Relaxed structures: CdO

Films of CdO with (001) faces were cut to different thicknesses. Each has the bulk's composition, and bare surfaces. The in-plane lattice was held at the bulk's, and all atoms relaxed.

The (001) surface of CdO (Fm-3m), 7.0 Å film, relaxed in LDA (VASP):
6
Lattice="3.2925 0 0 0 3.2925 0 0 0 17.6488" pbc="T T F"
O 0 0 6.497
Cd 1.646 1.646 6.51
Cd 0 0 8.824
O 1.646 1.646 8.824
Cd 1.646 1.646 11.139
O 0 0 11.152

The (001) surface of CdO (Fm-3m), 11.6 Å film, relaxed in LDA (VASP):
10
Lattice="3.2925 0 0 0 3.2925 0 0 0 22.2976" pbc="T T F"
O 0 0 6.49
Cd 1.646 1.646 6.506
Cd 0 0 8.817
O 1.646 1.646 8.823
O 0 0 11.149
Cd 1.646 1.646 11.149
Cd 0 0 13.481
O 1.646 1.646 13.475
O 0 0 15.807
Cd 1.646 1.646 15.792

The (001) surface of CdO (Fm-3m), 16.3 Å film, relaxed in LDA (VASP):
14
Lattice="3.2925 0 0 0 3.2925 0 0 0 26.9464" pbc="T T F"
O 0 0 6.485
Cd 1.646 1.646 6.501
Cd 0 0 8.812
O 1.646 1.646 8.818
O 0 0 11.143
Cd 1.646 1.646 11.144
Cd 0 0 13.473
O 1.646 1.646 13.473
O 0 0 15.804
Cd 1.646 1.646 15.803
Cd 0 0 18.134
O 1.646 1.646 18.128
Cd 1.646 1.646 20.445
O 0 0 20.461

The (001) surface of CdO (Fm-3m), 20.9 Å film, relaxed in LDA (VASP):
18
Lattice="3.2925 0 0 0 3.2925 0 0 0 31.5952" pbc="T T F"
O 0 0 6.478
Cd 1.646 1.646 6.493
Cd 0 0 8.805
O 1.646 1.646 8.811
O 0 0 11.137
Cd 1.646 1.646 11.138
Cd 0 0 13.467
O 1.646 1.646 13.468
O 0 0 15.798
Cd 1.646 1.646 15.798
Cd 0 0 18.128
O 1.646 1.646 18.127
O 0 0 20.458
Cd 1.646 1.646 20.457
Cd 0 0 22.791
O 1.646 1.646 22.784
O 0 0 25.117
Cd 1.646 1.646 25.102
